Relaxed structures: Zn

In pure Zn, one Zn atom in 36 was replaced by Ni, Ga or Cd. All runs used one cell of 36 atoms, in which the atoms and the lattice relaxed.

Ni substituting for Zn in Zn (P63/mmc), 1 in 36, relaxed in r2SCAN (VASP) (doubtful: the k-mesh, or the interpolation on it, may be too coarse):
{"group": "P-6m2", "cell": {"a": 8.158, "c": 8.667}, "sites": [["Ni", "1a", 0, 0, 0], ["Zn", "1b", 0, 0, 0.5], ["Zn", "1c", "1/3", "2/3", 0], ["Zn", "1d", "1/3", "2/3", 0.5], ["Zn", "1e", "2/3", "1/3", 0], ["Zn", "1f", "2/3", "1/3", 0.5], ["Zn", "6l", 0.3289, 0.0022, 0], ["Zn", "6m", 0.0014, 0.3324, 0.5], ["Zn", "6n", 0.1089, 0.2178, 0.2435], ["Zn", "6n", 0.111, 0.5555, 0.2497], ["Zn", "6n", 0.4454, 0.2227, 0.2515]]}

Ni substituting for Zn in Zn (P63/mmc), 1 in 36, relaxed in PBEsol (GPAW):
{"group": "P-6m2", "cell": {"a": 8.103, "c": 8.663}, "sites": [["Ni", "1a", 0, 0, 0], ["Zn", "1b", 0, 0, 0.5], ["Zn", "1c", "1/3", "2/3", 0], ["Zn", "1d", "1/3", "2/3", 0.5], ["Zn", "1e", "2/3", "1/3", 0], ["Zn", "1f", "2/3", "1/3", 0.5], ["Zn", "6l", 0.3291, 0.0024, 0], ["Zn", "6m", 0.0015, 0.3326, 0.5], ["Zn", "6n", 0.1092, 0.2184, 0.2438], ["Zn", "6n", 0.1109, 0.5555, 0.2497], ["Zn", "6n", 0.4454, 0.2227, 0.2519]]}

Ga substituting for Zn in Zn (P63/mmc), 1 in 36, relaxed in r2SCAN (VASP) (doubtful: the k-mesh, or the interpolation on it, may be too coarse):
{"group": "P-6m2", "cell": {"a": 7.754, "c": 10.244}, "sites": [["Ga", "1a", 0, 0, 0], ["Zn", "1b", 0, 0, 0.5], ["Zn", "1c", "1/3", "2/3", 0], ["Zn", "1d", "1/3", "2/3", 0.5], ["Zn", "1e", "2/3", "1/3", 0], ["Zn", "1f", "2/3", "1/3", 0.5], ["Zn", "6l", 0.3347, 0.0002, 0], ["Zn", "6m", 0.3343, 0.0003, 0.5], ["Zn", "6n", 0.1111, 0.5555, 0.2495], ["Zn", "6n", 0.1112, 0.2224, 0.2586], ["Zn", "6n", 0.4445, 0.2222, 0.2498]]}

Ga substituting for Zn in Zn (P63/mmc), 1 in 36, relaxed in PBEsol (GPAW):
{"group": "P-6m2", "cell": {"a": 7.727, "c": 10.097}, "sites": [["Ga", "1a", 0, 0, 0], ["Zn", "1b", 0, 0, 0.5], ["Zn", "1c", "1/3", "2/3", 0], ["Zn", "1d", "1/3", "2/3", 0.5], ["Zn", "1e", "2/3", "1/3", 0], ["Zn", "1f", "2/3", "1/3", 0.5], ["Zn", "6l", 0.335, 0.0001, 0], ["Zn", "6m", 0.3344, 0.0004, 0.5], ["Zn", "6n", 0.1111, 0.5556, 0.2491], ["Zn", "6n", 0.1113, 0.2226, 0.2586], ["Zn", "6n", 0.4444, 0.2222, 0.2491]]}

Cd substituting for Zn in Zn (P63/mmc), 1 in 36, relaxed in r2SCAN (VASP) (doubtful: the k-mesh, or the interpolation on it, may be too coarse):
{"group": "P-6m2", "cell": {"a": 8.153, "c": 8.94}, "sites": [["Cd", "1a", 0, 0, 0], ["Zn", "1b", 0, 0, 0.5], ["Zn", "1c", "1/3", "2/3", 0], ["Zn", "1d", "1/3", "2/3", 0.5], ["Zn", "1e", "2/3", "1/3", 0], ["Zn", "1f", "2/3", "1/3", 0.5], ["Zn", "6l", 0.0003, 0.3398, 0], ["Zn", "6m", 0.335, 0.0013, 0.5], ["Zn", "6n", 0.1114, 0.5557, 0.2529], ["Zn", "6n", 0.1137, 0.2275, 0.2558], ["Zn", "6n", 0.4444, 0.2222, 0.2511]]}

Cd substituting for Zn in Zn (P63/mmc), 1 in 36, relaxed in PBEsol (GPAW):
{"group": "P-6m2", "cell": {"a": 8.12, "c": 8.886}, "sites": [["Cd", "1a", 0, 0, 0], ["Zn", "1b", 0, 0, 0.5], ["Zn", "1c", "1/3", "2/3", 0], ["Zn", "1d", "1/3", "2/3", 0.5], ["Zn", "1e", "2/3", "1/3", 0], ["Zn", "1f", "2/3", "1/3", 0.5], ["Zn", "6l", 0.0002, 0.3391, 0], ["Zn", "6m", 0.3354, 0.0014, 0.5], ["Zn", "6n", 0.1116, 0.5558, 0.2515], ["Zn", "6n", 0.1136, 0.2272, 0.2562], ["Zn", "6n", 0.4446, 0.2223, 0.2505]]}
